Computed properties of Ti3TaSi4 (Pmmm)

Ti3TaSi4 was modelled from Ti3VSi4 (Pmm2; itself made from TiSi by substitution) by replacing V by Ta.

Method
The geometry is from PBEsol (VASP, 500 eV cutoff) under symmetry constraints. Values from the machine-learned potential MACE-MPA-0, r2SCAN+rVV10 (VASP) and PW91 (Quantum ESPRESSO) follow a separate relaxation.

Computing times, on virtual CPUs of a shared server
Method | k-points | One run
PBEsol (VASP) | 10×5×9 | not given
PW91 (Quantum ESPRESSO) | 10×5×9 | 2.8 min on 8 CPUs
r2SCAN+rVV10 (VASP) | 10×5×9 | not given
MACE-MPA-0 | n/a | under 1 s on 1 CPU
One run is the wall time to compute the 8-atom cell from scratch, at fixed geometry with those k-points, plus any analysis of its bands, orbitals and charges, which differs between methods.

The density of states is a broadened average over interpolated bands, and can be 20% or more from the value at the Fermi level itself.

Properties
Property | PBEsol | MACE-MPA-0 | r2SCAN+rVV10 | PW91
Formation energy (eV/atom) | −0.538 | −0.460 | −0.471 | n/a
Volume per atom (Å³) | 14.49 | 14.84 | 14.69 | 15.03
Bulk modulus (GPa) | n/a | 148 | n/a | n/a
Density of states at E_F (states/eV per atom) | 0.57 | n/a | 0.54 | 0.62
Highest phonon at Γ (cm⁻¹) | n/a | 378 | n/a | n/a

It has no band gap in PBEsol, and the states at the Fermi level are mainly Ti d.

Stability
At 0 K, local-orbital PBE in the program SIESTA finds no imaginary vibration at the zone centre, though MACE-MPA-0 finds it unstable, with imaginary vibration in a supercell of 32 atoms (down to 77i cm⁻¹).

Structure
{"space_group": "Pmmm (No. 47)", "abc_angstrom": [3.558, 4.313, 7.554], "angles": [90, 90, 90], "sites": [["Si", "2q", 0, 0, 0.249], ["Si", "2t", 0.5, 0.5, 0.2451], ["Ti", "1d", 0.5, 0, 0.5], ["Ti", "1b", 0.5, 0, 0], ["Ti", "1e", 0, 0.5, 0], ["Ta", "1g", 0, 0.5, 0.5]]}